Relaxed structures: Sr4CuAuBi2

In Sr4CuAuBi2, every Bi atom was replaced by As or Sb. Each began in the structure of Sr4CuAuBi2, and the atoms and the lattice relaxed within its symmetry.

Sr4CuAuBi2 (P4/mmm), relaxed in r2SCAN (VASP):
{"group": "P4/mmm", "cell": {"a": 5.634, "c": 7.93}, "sites": [["Au", "1d", 0.5, 0.5, 0.5], ["Bi", "1b", 0, 0, 0.5], ["Bi", "1c", 0.5, 0.5, 0], ["Cu", "1a", 0, 0, 0], ["Sr", "4i", 0, 0.5, 0.2506]]}

Sr4CuAuBi2 (P4/mmm), relaxed in PBEsol (GPAW):
{"group": "P4/mmm", "cell": {"a": 5.563, "c": 7.815}, "sites": [["Au", "1d", 0.5, 0.5, 0.5], ["Bi", "1b", 0, 0, 0.5], ["Bi", "1c", 0.5, 0.5, 0], ["Cu", "1a", 0, 0, 0], ["Sr", "4i", 0, 0.5, 0.2506]]}

Sr4CuAuBi2 (P4/mmm), relaxed in PBEsol+D3(BJ) (VASP):
{"group": "P4/mmm", "cell": {"a": 5.457, "c": 7.661}, "sites": [["Au", "1d", 0.5, 0.5, 0.5], ["Bi", "1b", 0, 0, 0.5], ["Bi", "1c", 0.5, 0.5, 0], ["Cu", "1a", 0, 0, 0], ["Sr", "4i", 0, 0.5, 0.2501]]}

Sr4CuAuBi2 (P4/mmm), relaxed in vdW-DF3-opt2 (Quantum ESPRESSO):
{"group": "P4/mmm", "cell": {"a": 5.58, "c": 7.845}, "sites": [["Au", "1d", 0.5, 0.5, 0.5], ["Bi", "1b", 0, 0, 0.5], ["Bi", "1c", 0.5, 0.5, 0], ["Cu", "1a", 0, 0, 0], ["Sr", "4i", 0, 0.5, 0.2503]]}

Sr4CuAuBi2 (P4/mmm), relaxed in MN15 (VASP):
{"group": "P4/mmm", "cell": {"a": 5.646, "c": 7.964}, "sites": [["Au", "1d", 0.5, 0.5, 0.5], ["Bi", "1b", 0, 0, 0.5], ["Bi", "1c", 0.5, 0.5, 0], ["Cu", "1a", 0, 0, 0], ["Sr", "4i", 0, 0.5, 0.2502]]}

Sr4CuAuBi2 (P4/mmm), relaxed in HSE06 (VASP):
{"group": "P4/mmm", "cell": {"a": 5.642, "c": 7.997}, "sites": [["Au", "1d", 0.5, 0.5, 0.5], ["Bi", "1b", 0, 0, 0.5], ["Bi", "1c", 0.5, 0.5, 0], ["Cu", "1a", 0, 0, 0], ["Sr", "4i", 0, 0.5, 0.2506]]}

Sr4CuAuBi2 (P4/mmm), relaxed in optB88-vdW (SIESTA):
{"group": "P4/mmm", "cell": {"a": 5.631, "c": 7.922}, "sites": [["Au", "1d", 0.5, 0.5, 0.5], ["Bi", "1b", 0, 0, 0.5], ["Bi", "1c", 0.5, 0.5, 0], ["Cu", "1a", 0, 0, 0], ["Sr", "4i", 0, 0.5, 0.2504]]}

Sr4CuAuAs2 (P4/mmm), relaxed in PBEsol (GPAW):
{"group": "P4/mmm", "cell": {"a": 5.303, "c": 7.461}, "sites": [["As", "1b", 0, 0, 0.5], ["As", "1c", 0.5, 0.5, 0], ["Au", "1d", 0.5, 0.5, 0.5], ["Cu", "1a", 0, 0, 0], ["Sr", "4i", 0, 0.5, 0.2492]]}

Sr4CuAuAs2 (P4/mmm), relaxed in HSE06 (VASP):
{"group": "P4/mmm", "cell": {"a": 5.372, "c": 7.608}, "sites": [["As", "1b", 0, 0, 0.5], ["As", "1c", 0.5, 0.5, 0], ["Au", "1d", 0.5, 0.5, 0.5], ["Cu", "1a", 0, 0, 0], ["Sr", "4i", 0, 0.5, 0.2495]]}

Sr4CuAuSb2 (P4/mmm), relaxed in PBEsol (GPAW):
{"group": "P4/mmm", "cell": {"a": 5.492, "c": 7.724}, "sites": [["Au", "1d", 0.5, 0.5, 0.5], ["Cu", "1a", 0, 0, 0], ["Sb", "1b", 0, 0, 0.5], ["Sb", "1c", 0.5, 0.5, 0], ["Sr", "4i", 0, 0.5, 0.2502]]}

Sr4CuAuSb2 (P4/mmm), relaxed in PBEsol+D3(BJ) (VASP):
{"group": "P4/mmm", "cell": {"a": 5.391, "c": 7.579}, "sites": [["Au", "1d", 0.5, 0.5, 0.5], ["Cu", "1a", 0, 0, 0], ["Sb", "1b", 0, 0, 0.5], ["Sb", "1c", 0.5, 0.5, 0], ["Sr", "4i", 0, 0.5, 0.2498]]}

Sr4CuAuSb2 (P4/mmm), relaxed in vdW-DF3-opt2 (Quantum ESPRESSO):
{"group": "P4/mmm", "cell": {"a": 5.513, "c": 7.761}, "sites": [["Au", "1d", 0.5, 0.5, 0.5], ["Cu", "1a", 0, 0, 0], ["Sb", "1b", 0, 0, 0.5], ["Sb", "1c", 0.5, 0.5, 0], ["Sr", "4i", 0, 0.5, 0.25]]}

Sr4CuAuSb2 (P4/mmm), relaxed in MN15 (VASP):
{"group": "P4/mmm", "cell": {"a": 5.589, "c": 7.879}, "sites": [["Au", "1d", 0.5, 0.5, 0.5], ["Cu", "1a", 0, 0, 0], ["Sb", "1b", 0, 0, 0.5], ["Sb", "1c", 0.5, 0.5, 0], ["Sr", "4i", 0, 0.5, 0.2501]]}

Sr4CuAuSb2 (P4/mmm), relaxed in HSE06 (VASP):
{"group": "P4/mmm", "cell": {"a": 5.575, "c": 7.896}, "sites": [["Au", "1d", 0.5, 0.5, 0.5], ["Cu", "1a", 0, 0, 0], ["Sb", "1b", 0, 0, 0.5], ["Sb", "1c", 0.5, 0.5, 0], ["Sr", "4i", 0, 0.5, 0.2504]]}

Sr4CuAuSb2 (P4/mmm), relaxed in optB88-vdW (SIESTA):
{"group": "P4/mmm", "cell": {"a": 5.57, "c": 7.84}, "sites": [["Au", "1d", 0.5, 0.5, 0.5], ["Cu", "1a", 0, 0, 0], ["Sb", "1b", 0, 0, 0.5], ["Sb", "1c", 0.5, 0.5, 0], ["Sr", "4i", 0, 0.5, 0.2502]]}

Sr4CuAuSb2 (P4/mmm), held on the lattice of Sr4CuAuBi2, relaxed in r2SCAN (VASP):
{"group": "P4/mmm", "cell": {"a": 5.634, "c": 7.93}, "sites": [["Au", "1d", 0.5, 0.5, 0.5], ["Cu", "1a", 0, 0, 0], ["Sb", "1b", 0, 0, 0.5], ["Sb", "1c", 0.5, 0.5, 0], ["Sr", "4i", 0, 0.5, 0.2505]]}

Sr4CuAuSb2 (P4/mmm), held on the lattice of Sr4CuAuBi2, relaxed in PBEsol (GPAW):
{"group": "P4/mmm", "cell": {"a": 5.563, "c": 7.815}, "sites": [["Au", "1d", 0.5, 0.5, 0.5], ["Cu", "1a", 0, 0, 0], ["Sb", "1b", 0, 0, 0.5], ["Sb", "1c", 0.5, 0.5, 0], ["Sr", "4i", 0, 0.5, 0.2505]]}

Sr4CuAuSb2 (P4/mmm), held on the lattice of Sr4CuAuBi2, relaxed in HSE06 (VASP):
{"group": "P4/mmm", "cell": {"a": 5.642, "c": 7.998}, "sites": [["Au", "1d", 0.5, 0.5, 0.5], ["Cu", "1a", 0, 0, 0], ["Sb", "1b", 0, 0, 0.5], ["Sb", "1c", 0.5, 0.5, 0], ["Sr", "4i", 0, 0.5, 0.2506]]}
